Relaxed structures: Si3N4

In Si3N4, one Si atom in 12 (6-fold site) was replaced by Al, Ge or In. All runs used one cell of 28 atoms, in which the atoms and the lattice relaxed.

Al substituting for Si (6-fold site) in Si3N4 (Fd-3m), 1 in 12, spin-polarized, relaxed in PBE (GPAW):
{"group": "P2/m", "cell": {"a": 5.517, "b": 5.564, "c": 7.844, "beta": 90.33}, "sites": [["Al", "1d", 0.5, 0, 0], ["N", "2m", 0.0152, 0, 0.7577], ["N", "2m", 0.4828, 0, 0.7489], ["N", "2n", 0.0155, 0.5, 0.7395], ["N", "2n", 0.4864, 0.5, 0.7422], ["N", "4o", 0.241, 0.2428, 0.991], ["N", "4o", 0.2492, 0.2659, 0.5072], ["Si", "1a", 0, 0, 0], ["Si", "1f", 0, 0.5, 0.5], ["Si", "1h", 0.5, 0.5, 0.5], ["Si", "2m", 0.2516, 0, 0.3767], ["Si", "2n", 0.2449, 0.5, 0.1244], ["Si", "4o", 0.2516, 0.2501, 0.7501]]}

Ge substituting for Si (6-fold site) in Si3N4 (Fd-3m), 1 in 12, relaxed in PBE (GPAW):
{"group": "P2/m", "cell": {"a": 5.558, "b": 5.55, "c": 7.851, "beta": 90.12}, "sites": [["Ge", "1g", 0.5, 0, 0.5], ["N", "2m", 0.0131, 0, 0.7433], ["N", "2m", 0.4805, 0, 0.7516], ["N", "2n", 0.0145, 0.5, 0.7599], ["N", "2n", 0.4854, 0.5, 0.7572], ["N", "4o", 0.2408, 0.2409, 0.5095], ["N", "4o", 0.2491, 0.2664, 0.9926], ["Si", "1b", 0, 0.5, 0], ["Si", "1c", 0, 0, 0.5], ["Si", "1e", 0.5, 0.5, 0], ["Si", "2m", 0.2503, 0, 0.1227], ["Si", "2n", 0.2475, 0.5, 0.3741], ["Si", "4o", 0.2476, 0.251, 0.7519]]}

In substituting for Si (6-fold site) in Si3N4 (Fd-3m), 1 in 12, spin-polarized, relaxed in PBE (GPAW):
{"group": "P2/m", "cell": {"a": 5.611, "b": 5.604, "c": 7.938, "beta": 90.36}, "sites": [["In", "1g", 0.5, 0, 0.5], ["N", "2m", 0.0102, 0, 0.7441], ["N", "2m", 0.4717, 0, 0.7696], ["N", "2n", 0.0141, 0.5, 0.7647], ["N", "2n", 0.4859, 0.5, 0.7572], ["N", "4o", 0.2229, 0.2525, 0.5131], ["N", "4o", 0.2472, 0.2691, 0.9934], ["Si", "1b", 0, 0.5, 0], ["Si", "1c", 0, 0, 0.5], ["Si", "1e", 0.5, 0.5, 0], ["Si", "2m", 0.2525, 0, 0.119], ["Si", "2n", 0.2417, 0.5, 0.3728], ["Si", "4o", 0.2445, 0.2519, 0.7558]]}
